Relaxed structures: In5Al3N8

One point defect at a time was put into In5Al3N8: N vacancy (site 6 of 8); In vacancy (site 3 of 5). The perfect cell has 32 atoms. Its lattice was held, and the atoms relaxed.

In5Al3N8 (Cm), relaxed in PBEsol (VASP):
{"group": "Cm", "cell": {"a": 12.454, "b": 3.352, "c": 11.679, "beta": 118.22}, "sites": [["Al", "2a", 0.0041, 0, 0.6749], ["Al", "2a", 0.2497, 0, 0.9626], ["Al", "2a", 0.2504, 0.5, 0.2], ["In", "2a", 0.007, 0.5, 0.9152], ["In", "2a", 0.2456, 0.5, 0.7159], ["In", "2a", 0.2591, 0, 0.4568], ["In", "2a", 0.4964, 0, 0.4184], ["In", "2a", 0.4974, 0.5, 0.1624], ["N", "2a", 0.1775, 0, 0.7777], ["N", "2a", 0.1892, 0.5, 0.5108], ["N", "2a", 0.1973, 0, 0.2454], ["N", "2a", 0.2055, 0.5, 0.019], ["N", "2a", 0.422, 0, 0.0373], ["N", "2a", 0.4223, 0.5, 0.2944], ["N", "2a", 0.4393, 0.5, 0.7902], ["N", "2a", 0.4565, 0, 0.5789]]}

A neutral N vacancy (site 6 of 8) in In5Al3N8 (Cm), 32-atom cell, relaxed in PBEsol (VASP):
31
Lattice="-6.2271 1.6758 -0.0127 0 6.7034 0 -0.6828 -1.6758 -10.2918" pbc="T T T"
Al -4.017 1.683 -10.097
Al -4.031 5.026 -9.899
In -1.264 -0.009 -9.419
In -1.231 3.358 -9.403
N -1.092 1.669 -8.144
N -1.091 5.031 -8.129
N -4.147 5.028 -7.999
In -5.271 0.125 -7.408
In -5.22 3.194 -7.417
Al -2.543 5.032 -6.96
Al -2.29 1.677 -6.769
N -2.474 -0.007 -5.954
N -2.493 3.361 -5.96
N -5.789 3.351 -5.313
N -5.738 6.707 -5.294
In -0.669 -0.021 -4.659
In -0.675 3.377 -4.686
In -3.904 3.353 -4.313
In -3.87 6.703 -4.302
N -3.642 1.682 -3.032
N -3.642 5.021 -3.032
N -1.125 0.001 -2.496
N -1.126 3.356 -2.509
Al -2.024 1.678 -2.072
Al -2.026 5.032 -2.067
In -5.319 1.661 -1.69
In -5.328 5.044 -1.7
N -5.085 3.356 -0.41
N -5.062 6.7 -0.391
N -2.482 1.682 -0.192
N -2.467 5.027 -0.186

A neutral In vacancy (site 3 of 5) in In5Al3N8 (Cm), 32-atom cell, spin-polarized, relaxed in PBEsol (VASP):
31
Lattice="-6.2271 1.6758 -0.0127 0 6.7034 0 -0.6828 -1.6758 -10.2918" pbc="T T T"
Al -3.996 1.676 -9.919
Al -3.992 5.027 -9.905
In -1.213 -0.011 -9.422
In -1.217 3.362 -9.432
N -1.1 1.678 -8.155
N -1.051 5.025 -8.113
N -4.143 1.699 -8.02
N -4.129 5.008 -8.005
In -5.35 3.351 -7.359
In -5.248 6.707 -7.319
Al -2.553 1.709 -6.975
Al -2.534 4.995 -6.954
N -2.43 0.005 -6.095
N -2.47 3.345 -5.969
N -5.81 3.329 -5.261
N -5.92 6.759 -5.313
In -0.692 3.35 -4.664
In -0.852 0.036 -4.647
In -3.898 3.324 -4.371
N -3.592 1.759 -2.999
N -3.597 4.917 -3.016
N -1.097 0 -2.49
N -1.064 3.351 -2.498
Al -1.991 5.024 -2.054
Al -1.985 1.678 -2.036
In -5.269 1.655 -1.725
In -5.253 5.04 -1.712
N -5.042 3.344 -0.414
N -5.033 6.705 -0.399
N -2.439 1.672 -0.174
N -2.441 5.032 -0.188
